Relaxed structures: Ge2Si

Biaxial strain was applied to Ge2Si in the (010) plane. Positive strain is tensile. Indices refer to the conventional cell of the ordered crystal (C2/m). On the cubic axes of the simpler crystal in which Si and Ge aren't told apart, (010) is of the type {110}. The atoms and the rest of the lattice relaxed, so that the only stress is the imposed one.

Ge2Si (C2/m), -0.5% biaxial strain in the (010) plane, relaxed in PBEsol (GPAW):
{"group": "C2/m", "cell": {"a": 17.151, "b": 3.971, "c": 7.883, "beta": 103.32}, "sites": [["Ge", "4i", 0.04, 0.5, 0.1507], ["Ge", "4i", 0.1243, 0, 0.6808], ["Ge", "4i", 0.1254, 0, 0.1935], ["Ge", "4i", 0.2075, 0, 0.9784], ["Si", "4i", 0.0422, 0.5, 0.6403], ["Si", "4i", 0.2109, 0, 0.4807]]}

Ge2Si (C2/m), +0.5% biaxial strain in the (010) plane, relaxed in PBEsol (GPAW):
{"group": "C2/m", "cell": {"a": 17.324, "b": 3.952, "c": 7.962, "beta": 103.32}, "sites": [["Ge", "4i", 0.0397, 0.5, 0.1505], ["Ge", "4i", 0.1246, 0, 0.681], ["Ge", "4i", 0.1257, 0, 0.1937], ["Ge", "4i", 0.2072, 0, 0.9782], ["Si", "4i", 0.0419, 0.5, 0.6401], ["Si", "4i", 0.2106, 0, 0.4805]]}

Ge2Si (C2/m), +1% biaxial strain in the (010) plane, relaxed in PBEsol (GPAW):
{"group": "C2/m", "cell": {"a": 17.41, "b": 3.943, "c": 8.001, "beta": 103.32}, "sites": [["Ge", "4i", 0.0396, 0.5, 0.1505], ["Ge", "4i", 0.1247, 0, 0.6811], ["Ge", "4i", 0.1259, 0, 0.1937], ["Ge", "4i", 0.2071, 0, 0.9782], ["Si", "4i", 0.0417, 0.5, 0.64], ["Si", "4i", 0.2104, 0, 0.4804]]}

Ge2Si (C2/m), +1% biaxial strain in the (010) plane, other dimensions held, relaxed in PBEsol (GPAW):
{"group": "C2/m", "cell": {"a": 17.41, "b": 3.961, "c": 8.001, "beta": 103.32}, "sites": [["Ge", "4i", 0.0397, 0.5, 0.1505], ["Ge", "4i", 0.1246, 0, 0.681], ["Ge", "4i", 0.1258, 0, 0.1937], ["Ge", "4i", 0.2072, 0, 0.9782], ["Si", "4i", 0.0418, 0.5, 0.6401], ["Si", "4i", 0.2105, 0, 0.4805]]}
